Fe3Mn2 (I4/mmm)

Fe3Mn2 was built from Fe3Co2 (Immm; itself made from Fe by substitution) by replacing Co by Mn.

VASP relaxed the cell in PBEsol, with PBE PAW potentials (Mn_pv, Fe), a 500 eV cutoff, Gaussian smearing of 0.1 eV. A copy was also relaxed with the machine-learned potential PET-OMat-S.

Computing times, on virtual CPUs of a shared Intel Xeon server
Method | k-points | One run
PBEsol (VASP) | 12×12×12 | not given
r2SCAN+rVV10 (VASP) | 12×12×12 | not given
MN15-L (VASP) | 12×12×12 | not given
PET-OMat-S | n/a | under 1 s on 1 CPU
PBEsol+DMFT (w2dynamics) | 16×16×16 | 13 min on 8 CPUs
One run is the wall time to compute the 5-atom cell from scratch, at fixed geometry with those k-points, plus any analysis of its bands, orbitals and charges, which differs between methods. DMFT's k-points and times are for primitive cells, which can have fewer atoms, and one run covers its bands and all the iterations of its loop.

The formation energy's elemental references include antiferromagnetic fcc Mn. The anisotropy is the energy with the spins across an axis, as a mean over such directions, less that with them along it. Here that axis is the crystal's main axis of symmetry. It is the spin-orbit part alone, with no dipolar or shape energy, for a perfectly ordered crystal at 0 K, from the magnetic force theorem on a finer k-mesh than the one listed (in the first method, 23×23×23). In tests on 17 metals, PBEsol gave the measured sign for 16, but came within a factor of two for only 10. Bulk Fe3Mn2 was computed with parallel spins. At its relaxed geometry under PBEsol, the lower of two antiparallel starts ends within 15 meV per magnetic atom, so the true order is left open.

The crystal is tetragonal (I4/mmm). Its primitive cell in extended XYZ format, in Å:
5
Lattice="-2.7562 0 0 0 2.7562 0 1.3781 -1.3781 -7.0666" pbc="T T T"
Fe -1.378 1.378 -1.406
Fe 0 0 0
Fe 0 0 -5.661
Mn -1.378 1.378 -4.208
Mn 0 0 -2.859

Property | Method and value
Formation energy (eV/atom) | PBEsol gives 0.053, PET-OMat-S gives 0.039
Spin moment per atom (μB) | PBEsol gives 1.62
Volume per atom (Å³) | PBEsol gives 10.74, PET-OMat-S gives 11.26
Magnetocrystalline anisotropy (positive for an easy axis), in meV/atom | PBEsol gives 0.028

It has no band gap in PBEsol, and the states at the Fermi level are mainly Mn d and Fe d. MN15-L in the program VASP disagrees on the spin moment per atom, giving 2.97 μB. Dynamical mean-field theory (PBEsol+DMFT in w2dynamics; U = 6.6 eV and J = 0.82 eV on Fe d; U = 6 eV and J = 0.76 eV on Mn d) describes the paramagnet at 600 K. Such results depend on U and J. The paramagnet is a bad metal, in which d electrons of Fe scatter too strongly to form quasiparticles, so it has no mass enhancement. It has unscreened d moments of up to 1.6 μB.

At 0 K, PET-OMat-S finds no imaginary vibration in a supercell of 80 atoms. In PBEsol it is unstable against its elements.